Relaxed structures: GeZnSeTe

In GeZnSeTe, every Zn atom was replaced by Be, Mg or Cd. Each began in the structure of GeZnSeTe, and the atoms and the lattice relaxed within its symmetry.

GeCdSeTe (P-6m2), unstable to distortion according to a learned potential, relaxed in rev-vdW-DF2 (VASP):
{"group": "P-6m2", "cell": {"a": 4.703, "c": 13.228}, "sites": [["Cd", "2g", 0, 0, 0.1794], ["Ge", "2h", "1/3", "2/3", 0.3937], ["Se", "2g", 0, 0, 0.3782], ["Te", "2h", "1/3", "2/3", 0.1213]]}
